Monoclinic Sb2GaAl2As5 from first principles

Sb2GaAl2As5 was modelled from In2GaAl2As5 (Cm; itself made from InAs by substitution) by replacing In by Sb.

PBEsol: plane-wave DFT (GPAW), gave the structure
PET-MAD-S 1.6: machine-learned potential, relaxed for itself

Computing times, on virtual CPUs of a shared server
Method | k-points | One run
PBEsol (GPAW) | 6×6×6 | 4.9 min on 8 CPUs
PET-MAD-S 1.6 | n/a | under 1 s on 1 CPU
One run is the wall time to compute the 10-atom cell from scratch, at fixed geometry with those k-points, plus any analysis of its bands, orbitals and charges, which differs between methods.

The cell's proportions changed by 34% as it relaxed.

Monoclinic, Cm (No. 8), with a = 15.100 Å, b = 4.004 Å, c = 11.079 Å, β = 131.8°
Al 2a (0.1559, 0, 0.9624), 2a (0.7354, 0, 0.7132)
Ga 2a (0.9548, 0, 0.3695)
As 2a (0.9698, 0, 0.9426), 2a (0.8214, 0, 0.4216), 2a (0.6369, 0, 0.8216), 2a (0.3741, 0, 0.1922), 2a (0.1715, 0, 0.5447)
Sb 2a (0.5326, 0, 0.1540), 2a (0.3977, 0, 0.6283)

Al has 4 As at 2.43 to 2.67 Å; Ga has 4 As at 2.44 to 2.48 Å.

Property | PBEsol | PET-MAD-S 1.6
Formation energy (eV/atom) | −0.061 | −0.157
Volume per atom (Å³) | 24.95 | 25.69
Bulk modulus (GPa) | n/a | 46

It has no band gap in PBEsol.

At 0 K, PET-MAD-S 1.6 finds no imaginary vibration in a supercell of 20 atoms.